Crystal record: Ni2Se3 (P21/m)

This crystal was derived from Ti2Se3 (P21/m) by replacing Ti by Ni.

Method
r2SCAN: meta-GGA DFT (VASP), gave the structure
PBEsol: plane-wave DFT (VASP), relaxed for itself
MACE-MPA-0: machine-learned potential, relaxed for itself

Computing times, on virtual CPUs of a shared AMD EPYC server
Method | k-points | One run
r2SCAN (VASP) | 5×9×4 | not given
r2SCAN (GPAW) | 5×9×4 | 19 min on 8 CPUs
PBEsol (VASP) | 5×9×4 | not given
r2SCAN+rVV10 (VASP) | 5×9×4 | not given
HLE17 (VASP) | 5×9×4 | not given
HSE06 (VASP) | 3×5×2 | not given
MACE-MPA-0 | n/a | under 1 s on 1 CPU
PBEsol+DMFT (w2dynamics) | 10×6×4 | not given
One run is the wall time to compute the 10-atom cell from scratch, at fixed geometry with those k-points, plus any analysis of its bands, orbitals and charges, which differs between methods. DMFT's k-points and times are for primitive cells, which can have fewer atoms, and one run covers its bands and all the iterations of its loop.

The properties listed below are for a state with no moment on Ni. The density of states is a broadened average over interpolated bands, and can be 20% or more from the value at the Fermi level itself.

Structure
data_Ni2Se3
_symmetry_space_group_name_H-M 'P21/m'
_symmetry_Int_Tables_number 11
_cell_length_a 6.141
_cell_length_b 3.575
_cell_length_c 8.205
_cell_angle_alpha 90
_cell_angle_beta 103.26
_cell_angle_gamma 90
loop_
_atom_site_label
_atom_site_fract_x
_atom_site_fract_y
_atom_site_fract_z
Ni1 0.1417 0.75 0.1693
Ni2 0.7228 0.25 0.4886
Se1 0.4701 0.25 0.6742
Se2 0.2251 0.25 0.0005
Se3 0.0396 0.25 0.3486

Stability
At 0 K, MACE-MPA-0 finds no imaginary vibration in a supercell of 40 atoms.

Properties
Method | Formation energy (eV/atom) | Volume per atom (Å³) | Bulk modulus (GPa) | Density of states at E_F (states/eV per atom)
r2SCAN | −0.309 | 17.54 | n/a | 0.69
PBEsol | −0.314 | 16.76 | n/a | 0.66
MACE-MPA-0 | −0.277 | 17.99 | 61 | n/a

It has no band gap in r2SCAN, and the states at the Fermi level are mainly Ni d and Se p. Dynamical mean-field theory (PBEsol+DMFT in w2dynamics; U = 8.5 eV and J = 0.93 eV on Ni d; a static U of 3 eV on Se p) describes the paramagnet at 600 K. Such results depend on U and J, and some true Mott insulators stay metals. The paramagnet is a Fermi liquid. It has a mass enhancement of 1.3 and no large unscreened d moment.